Relaxed structures: Mg2AgAlSe4

Biaxial strain was applied to Mg2AgAlSe4 in the (001) plane. Positive strain is tensile. The atoms and the rest of the lattice relaxed, so that the only stress is the imposed one.

Mg2AgAlSe4 (I-42m), relaxed in BEEF-vdW (VASP):
{"group": "I-42m", "cell": {"a": 6.085, "c": 11.451}, "sites": [["Ag", "2a", 0, 0, 0], ["Al", "2b", 0, 0, 0.5], ["Mg", "4d", 0, 0.5, 0.25], ["Se", "8i", 0.2284, 0.2284, 0.6235]]}

Mg2AgAlSe4 (I-42m), relaxed in TPSS (VASP):
{"group": "I-42m", "cell": {"a": 6.031, "c": 11.393}, "sites": [["Ag", "2a", 0, 0, 0], ["Al", "2b", 0, 0, 0.5], ["Mg", "4d", 0, 0.5, 0.25], ["Se", "8i", 0.2301, 0.2301, 0.6223]]}

Mg2AgAlSe4 (I-42m), relaxed in HISS (our DFT code):
{"group": "I-42m", "cell": {"a": 5.987, "c": 11.321}, "sites": [["Ag", "2a", 0, 0, 0], ["Al", "2b", 0, 0, 0.5], ["Mg", "4d", 0, 0.5, 0.25], ["Se", "8i", 0.2288, 0.2288, 0.6226]]}

Mg2AgAlSe4 (I-42m), +0.8% biaxial strain in the (001) plane, relaxed in r2SCAN (our DFT code):
{"group": "I-42m", "cell": {"a": 6.044, "c": 11.201}, "sites": [["Ag", "2a", 0, 0, 0], ["Al", "2b", 0, 0, 0.5], ["Mg", "4d", 0, 0.5, 0.25], ["Se", "8i", 0.2296, 0.2296, 0.6226]]}

Mg2AgAlSe4 (I-42m), +0.8% biaxial strain in the (001) plane, relaxed in PBEsol (our DFT code):
{"group": "I-42m", "cell": {"a": 5.988, "c": 11.238}, "sites": [["Ag", "2a", 0, 0, 0], ["Al", "2b", 0, 0, 0.5], ["Mg", "4d", 0, 0.5, 0.25], ["Se", "8i", 0.2331, 0.2331, 0.6212]]}

Mg2AgAlSe4 (I-42m), +0.8% biaxial strain in the (001) plane, relaxed in LDA (GPAW):
{"group": "I-42m", "cell": {"a": 5.914, "c": 11.159}, "sites": [["Ag", "2a", 0, 0, 0], ["Al", "2b", 0, 0, 0.5], ["Mg", "4d", 0, 0.5, 0.25], ["Se", "8i", 0.2343, 0.2343, 0.6213]]}

Mg2AgAlSe4 (I-42m), +0.8% biaxial strain in the (001) plane, relaxed in BEEF-vdW (VASP):
{"group": "I-42m", "cell": {"a": 6.134, "c": 11.321}, "sites": [["Ag", "2a", 0, 0, 0], ["Al", "2b", 0, 0, 0.5], ["Mg", "4d", 0, 0.5, 0.25], ["Se", "8i", 0.2281, 0.2281, 0.6236]]}

Mg2AgAlSe4 (I-42m), +0.8% biaxial strain in the (001) plane, relaxed in TPSS (VASP):
{"group": "I-42m", "cell": {"a": 6.079, "c": 11.257}, "sites": [["Ag", "2a", 0, 0, 0], ["Al", "2b", 0, 0, 0.5], ["Mg", "4d", 0, 0.5, 0.25], ["Se", "8i", 0.2298, 0.2298, 0.6224]]}

Mg2AgAlSe4 (I-42m), +0.8% biaxial strain in the (001) plane, relaxed in HISS (our DFT code):
{"group": "I-42m", "cell": {"a": 6.035, "c": 11.191}, "sites": [["Ag", "2a", 0, 0, 0], ["Al", "2b", 0, 0, 0.5], ["Mg", "4d", 0, 0.5, 0.25], ["Se", "8i", 0.2284, 0.2284, 0.6227]]}

Mg2AgAlSe4 (I-42m), +0.8% biaxial strain in the (001) plane, relaxed in HSE06 (VASP):
{"group": "I-42m", "cell": {"a": 6.045, "c": 11.221}, "sites": [["Ag", "2a", 0, 0, 0], ["Al", "2b", 0, 0, 0.5], ["Mg", "4d", 0, 0.5, 0.25], ["Se", "8i", 0.229, 0.229, 0.6228]]}

Mg2AgAlSe4 (I-42m), +1.6% biaxial strain in the (001) plane, relaxed in r2SCAN (our DFT code):
{"group": "I-42m", "cell": {"a": 6.092, "c": 11.065}, "sites": [["Ag", "2a", 0, 0, 0], ["Al", "2b", 0, 0, 0.5], ["Mg", "4d", 0, 0.5, 0.25], ["Se", "8i", 0.2293, 0.2293, 0.6228]]}

Mg2AgAlSe4 (I-42m), +1.6% biaxial strain in the (001) plane, relaxed in PBEsol (our DFT code):
{"group": "I-42m", "cell": {"a": 6.036, "c": 11.099}, "sites": [["Ag", "2a", 0, 0, 0], ["Al", "2b", 0, 0, 0.5], ["Mg", "4d", 0, 0.5, 0.25], ["Se", "8i", 0.2329, 0.2329, 0.6212]]}

Mg2AgAlSe4 (I-42m), +1.6% biaxial strain in the (001) plane, relaxed in LDA (GPAW):
{"group": "I-42m", "cell": {"a": 5.961, "c": 11.022}, "sites": [["Ag", "2a", 0, 0, 0], ["Al", "2b", 0, 0, 0.5], ["Mg", "4d", 0, 0.5, 0.25], ["Se", "8i", 0.2342, 0.2342, 0.6214]]}

Mg2AgAlSe4 (I-42m), +1.6% biaxial strain in the (001) plane, relaxed in BEEF-vdW (VASP):
{"group": "I-42m", "cell": {"a": 6.183, "c": 11.188}, "sites": [["Ag", "2a", 0, 0, 0], ["Al", "2b", 0, 0, 0.5], ["Mg", "4d", 0, 0.5, 0.25], ["Se", "8i", 0.2277, 0.2277, 0.6238]]}

Mg2AgAlSe4 (I-42m), +1.6% biaxial strain in the (001) plane, relaxed in TPSS (VASP):
{"group": "I-42m", "cell": {"a": 6.127, "c": 11.118}, "sites": [["Ag", "2a", 0, 0, 0], ["Al", "2b", 0, 0, 0.5], ["Mg", "4d", 0, 0.5, 0.25], ["Se", "8i", 0.2296, 0.2296, 0.6225]]}

Mg2AgAlSe4 (I-42m), +1.6% biaxial strain in the (001) plane, relaxed in HISS (our DFT code):
{"group": "I-42m", "cell": {"a": 6.083, "c": 11.058}, "sites": [["Ag", "2a", 0, 0, 0], ["Al", "2b", 0, 0, 0.5], ["Mg", "4d", 0, 0.5, 0.25], ["Se", "8i", 0.2281, 0.2281, 0.6228]]}

Mg2AgAlSe4 (I-42m), +1.6% biaxial strain in the (001) plane, relaxed in HSE06 (VASP):
{"group": "I-42m", "cell": {"a": 6.093, "c": 11.088}, "sites": [["Ag", "2a", 0, 0, 0], ["Al", "2b", 0, 0, 0.5], ["Mg", "4d", 0, 0.5, 0.25], ["Se", "8i", 0.2287, 0.2287, 0.6229]]}

Mg2AgAlSe4 (I-42m), +2.4% biaxial strain in the (001) plane, relaxed in r2SCAN (our DFT code):
{"group": "I-42m", "cell": {"a": 6.139, "c": 10.925}, "sites": [["Ag", "2a", 0, 0, 0], ["Al", "2b", 0, 0, 0.5], ["Mg", "4d", 0, 0.5, 0.25], ["Se", "8i", 0.2291, 0.2291, 0.6229]]}

Mg2AgAlSe4 (I-42m), +2.4% biaxial strain in the (001) plane, relaxed in PBEsol (our DFT code):
{"group": "I-42m", "cell": {"a": 6.083, "c": 10.957}, "sites": [["Ag", "2a", 0, 0, 0], ["Al", "2b", 0, 0, 0.5], ["Mg", "4d", 0, 0.5, 0.25], ["Se", "8i", 0.2327, 0.2327, 0.6213]]}

Mg2AgAlSe4 (I-42m), +2.4% biaxial strain in the (001) plane, relaxed in LDA (GPAW):
{"group": "I-42m", "cell": {"a": 6.008, "c": 10.88}, "sites": [["Ag", "2a", 0, 0, 0], ["Al", "2b", 0, 0, 0.5], ["Mg", "4d", 0, 0.5, 0.25], ["Se", "8i", 0.234, 0.234, 0.6214]]}

Mg2AgAlSe4 (I-42m), +2.4% biaxial strain in the (001) plane, relaxed in BEEF-vdW (VASP):
{"group": "I-42m", "cell": {"a": 6.231, "c": 11.052}, "sites": [["Ag", "2a", 0, 0, 0], ["Al", "2b", 0, 0, 0.5], ["Mg", "4d", 0, 0.5, 0.25], ["Se", "8i", 0.2274, 0.2274, 0.6239]]}

Mg2AgAlSe4 (I-42m), +2.4% biaxial strain in the (001) plane, relaxed in TPSS (VASP):
{"group": "I-42m", "cell": {"a": 6.175, "c": 10.974}, "sites": [["Ag", "2a", 0, 0, 0], ["Al", "2b", 0, 0, 0.5], ["Mg", "4d", 0, 0.5, 0.25], ["Se", "8i", 0.2293, 0.2293, 0.6226]]}

Mg2AgAlSe4 (I-42m), +2.4% biaxial strain in the (001) plane, relaxed in HISS (our DFT code):
{"group": "I-42m", "cell": {"a": 6.131, "c": 10.922}, "sites": [["Ag", "2a", 0, 0, 0], ["Al", "2b", 0, 0, 0.5], ["Mg", "4d", 0, 0.5, 0.25], ["Se", "8i", 0.2278, 0.2278, 0.623]]}

Mg2AgAlSe4 (I-42m), +2.4% biaxial strain in the (001) plane, relaxed in HSE06 (VASP):
{"group": "I-42m", "cell": {"a": 6.141, "c": 10.953}, "sites": [["Ag", "2a", 0, 0, 0], ["Al", "2b", 0, 0, 0.5], ["Mg", "4d", 0, 0.5, 0.25], ["Se", "8i", 0.2284, 0.2284, 0.6231]]}

Mg2AgAlSe4 (I-42m), +2.4% biaxial strain in the (001) plane, other dimensions held, relaxed in r2SCAN (our DFT code):
{"group": "I-42m", "cell": {"a": 6.139, "c": 11.336}, "sites": [["Ag", "2a", 0, 0, 0], ["Al", "2b", 0, 0, 0.5], ["Mg", "4d", 0, 0.5, 0.25], ["Se", "8i", 0.2283, 0.2283, 0.6224]]}

Mg2AgAlSe4 (I-42m), +2.4% biaxial strain in the (001) plane, other dimensions held, relaxed in PBEsol (our DFT code):
{"group": "I-42m", "cell": {"a": 6.083, "c": 11.373}, "sites": [["Ag", "2a", 0, 0, 0], ["Al", "2b", 0, 0, 0.5], ["Mg", "4d", 0, 0.5, 0.25], ["Se", "8i", 0.2321, 0.2321, 0.6208]]}

Mg2AgAlSe4 (I-42m), +2.4% biaxial strain in the (001) plane, other dimensions held, relaxed in LDA (GPAW):
{"group": "I-42m", "cell": {"a": 6.008, "c": 11.294}, "sites": [["Ag", "2a", 0, 0, 0], ["Al", "2b", 0, 0, 0.5], ["Mg", "4d", 0, 0.5, 0.25], ["Se", "8i", 0.2336, 0.2336, 0.6208]]}

Mg2AgAlSe4 (I-42m), +2.4% biaxial strain in the (001) plane, other dimensions held, relaxed in BEEF-vdW (VASP):
{"group": "I-42m", "cell": {"a": 6.231, "c": 11.451}, "sites": [["Ag", "2a", 0, 0, 0], ["Al", "2b", 0, 0, 0.5], ["Mg", "4d", 0, 0.5, 0.25], ["Se", "8i", 0.2266, 0.2266, 0.6235]]}

Mg2AgAlSe4 (I-42m), +2.4% biaxial strain in the (001) plane, other dimensions held, relaxed in TPSS (VASP):
{"group": "I-42m", "cell": {"a": 6.175, "c": 11.393}, "sites": [["Ag", "2a", 0, 0, 0], ["Al", "2b", 0, 0, 0.5], ["Mg", "4d", 0, 0.5, 0.25], ["Se", "8i", 0.2285, 0.2285, 0.6222]]}

Mg2AgAlSe4 (I-42m), +2.4% biaxial strain in the (001) plane, other dimensions held, relaxed in HISS (our DFT code):
{"group": "I-42m", "cell": {"a": 6.131, "c": 11.321}, "sites": [["Ag", "2a", 0, 0, 0], ["Al", "2b", 0, 0, 0.5], ["Mg", "4d", 0, 0.5, 0.25], ["Se", "8i", 0.227, 0.227, 0.6225]]}

Mg2AgAlSe4 (I-42m), +2.4% biaxial strain in the (001) plane, other dimensions held, relaxed in HSE06 (VASP):
{"group": "I-42m", "cell": {"a": 6.141, "c": 11.351}, "sites": [["Ag", "2a", 0, 0, 0], ["Al", "2b", 0, 0, 0.5], ["Mg", "4d", 0, 0.5, 0.25], ["Se", "8i", 0.2276, 0.2276, 0.6227]]}
